Relaxed structures: PdCu

The amount of Pt in PdCu was varied, by putting it in place of one Cu atom in cells of 64, 32 and 16 atoms. In each cell the atoms and the lattice relaxed.

PdCu (Pm-3m), relaxed in OFR2 (VASP):
{"group": "Pm-3m", "cell": {"a": 2.964}, "sites": [["Cu", "1b", 0.5, 0.5, 0.5], ["Pd", "1a", 0, 0, 0]]}

Pt substituting for Cu in PdCu (Pm-3m), 3.12% Pt, relaxed in r2SCAN (our DFT code):
{"group": "Im-3m", "cell": {"a": 11.942}, "sites": [["Cu", "6b", 0, 0, 0.5], ["Cu", "8c", 0.25, 0.25, 0.25], ["Cu", "12d", 0, 0.25, 0.5], ["Cu", "12e", 0, 0, 0.2476], ["Cu", "24h", 0, 0.2516, 0.2516], ["Pd", "16f", 0.1281, 0.1281, 0.1281], ["Pd", "48k", 0.1245, 0.1245, 0.3747], ["Pt", "2a", 0, 0, 0]]}

Pt substituting for Cu in PdCu (Pm-3m), 3.12% Pt, relaxed in PBEsol (our DFT code):
{"group": "Im-3m", "cell": {"a": 11.87}, "sites": [["Cu", "6b", 0, 0, 0.5], ["Cu", "8c", 0.25, 0.25, 0.25], ["Cu", "12d", 0, 0.25, 0.5], ["Cu", "12e", 0, 0, 0.2475], ["Cu", "24h", 0, 0.2516, 0.2516], ["Pd", "16f", 0.128, 0.128, 0.128], ["Pd", "48k", 0.1244, 0.1244, 0.3746], ["Pt", "2a", 0, 0, 0]]}

Pt substituting for Cu in PdCu (Pm-3m), 6.25% Pt, relaxed in r2SCAN (our DFT code):
{"group": "Fm-3m", "cell": {"a": 11.964}, "sites": [["Cu", "4a", 0, 0, 0], ["Cu", "8c", 0.25, 0.25, 0.25], ["Cu", "24d", 0, 0.25, 0.25], ["Cu", "24e", 0, 0, 0.2517], ["Pd", "32f", 0.1246, 0.1246, 0.1246], ["Pd", "32f", 0.1279, 0.1279, 0.3721], ["Pt", "4b", 0, 0, 0.5]]}

Pt substituting for Cu in PdCu (Pm-3m), 6.25% Pt, relaxed in PBEsol (our DFT code):
{"group": "Fm-3m", "cell": {"a": 11.891}, "sites": [["Cu", "4a", 0, 0, 0], ["Cu", "8c", 0.25, 0.25, 0.25], ["Cu", "24d", 0, 0.25, 0.25], ["Cu", "24e", 0, 0, 0.2516], ["Pd", "32f", 0.1247, 0.1247, 0.1247], ["Pd", "32f", 0.1278, 0.1278, 0.3722], ["Pt", "4b", 0, 0, 0.5]]}

Pt substituting for Cu in PdCu (Pm-3m), 12.5% Pt, relaxed in r2SCAN (our DFT code):
{"group": "Pm-3m", "cell": {"a": 6.003}, "sites": [["Cu", "1b", 0.5, 0.5, 0.5], ["Cu", "3c", 0, 0.5, 0.5], ["Cu", "3d", 0, 0, 0.5], ["Pd", "8g", 0.2547, 0.2547, 0.2547], ["Pt", "1a", 0, 0, 0]]}

Pt substituting for Cu in PdCu (Pm-3m), 12.5% Pt, relaxed in PBEsol (our DFT code):
{"group": "Pm-3m", "cell": {"a": 5.966}, "sites": [["Cu", "1b", 0.5, 0.5, 0.5], ["Cu", "3c", 0, 0.5, 0.5], ["Cu", "3d", 0, 0, 0.5], ["Pd", "8g", 0.2546, 0.2546, 0.2546], ["Pt", "1a", 0, 0, 0]]}

Pt substituting for Cu in PdCu (Pm-3m), 12.5% Pt, relaxed in AM05 (Quantum ESPRESSO):
{"group": "Pm-3m", "cell": {"a": 5.957}, "sites": [["Cu", "1b", 0.5, 0.5, 0.5], ["Cu", "3c", 0, 0.5, 0.5], ["Cu", "3d", 0, 0, 0.5], ["Pd", "8g", 0.2545, 0.2545, 0.2545], ["Pt", "1a", 0, 0, 0]]}

Pt substituting for Cu in PdCu (Pm-3m), 12.5% Pt, relaxed in OFR2 (VASP):
{"group": "Pm-3m", "cell": {"a": 5.973}, "sites": [["Cu", "1b", 0.5, 0.5, 0.5], ["Cu", "3c", 0, 0.5, 0.5], ["Cu", "3d", 0, 0, 0.5], ["Pd", "8g", 0.2546, 0.2546, 0.2546], ["Pt", "1a", 0, 0, 0]]}

Pt substituting for Cu in PdCu (Pm-3m), 12.5% Pt, relaxed in HSE06 (our DFT code):
{"group": "Pm-3m", "cell": {"a": 6.034}, "sites": [["Cu", "1b", 0.5, 0.5, 0.5], ["Cu", "3c", 0, 0.5, 0.5], ["Cu", "3d", 0, 0, 0.5], ["Pd", "8g", 0.2538, 0.2538, 0.2538], ["Pt", "1a", 0, 0, 0]]}
